Relaxed structures: AgAlSnSe4

In AgAlSnSe4, a fraction x of the Ag atoms was replaced by Li. Every composition used one cell of 14 atoms with 2 of these sites, and the atoms and the lattice relaxed.

AgAlSnSe4 (Imma), relaxed in PBEsol (GPAW):
{"group": "Imma", "cell": {"a": 7.661, "b": 7.883, "c": 10.949}, "sites": [["Ag", "4e", 0, 0.25, 0.3609], ["Al", "4d", 0.25, 0.25, 0.75], ["Se", "8h", 0, 0.0304, 0.7543], ["Se", "8i", 0.2431, 0.25, 0.9861], ["Sn", "4a", 0, 0, 0]]}

LiAgAl2Sn2Se8 (Imm2), relaxed in PBEsol (GPAW):
{"group": "Imm2", "cell": {"a": 7.606, "b": 7.87, "c": 10.886}, "sites": [["Ag", "2a", 0, 0, 0.3588], ["Al", "4c", 0.246, 0, 0.7515], ["Li", "2b", 0, 0.5, 0.6389], ["Se", "4c", 0.2437, 0.5, 0.0138], ["Se", "4c", 0.2467, 0, 0.9879], ["Se", "4d", 0, 0.2229, 0.7526], ["Se", "4d", 0, 0.2815, 0.2459], ["Sn", "4d", 0, 0.2493, 0.9995]]}

LiAlSnSe4 (Imma), relaxed in PBEsol (GPAW):
{"group": "Imma", "cell": {"a": 7.545, "b": 7.854, "c": 10.802}, "sites": [["Al", "4d", 0.25, 0.25, 0.75], ["Li", "4e", 0, 0.25, 0.3595], ["Se", "8h", 0, 0.0277, 0.7521], ["Se", "8i", 0.2474, 0.25, 0.9885], ["Sn", "4a", 0, 0, 0]]}
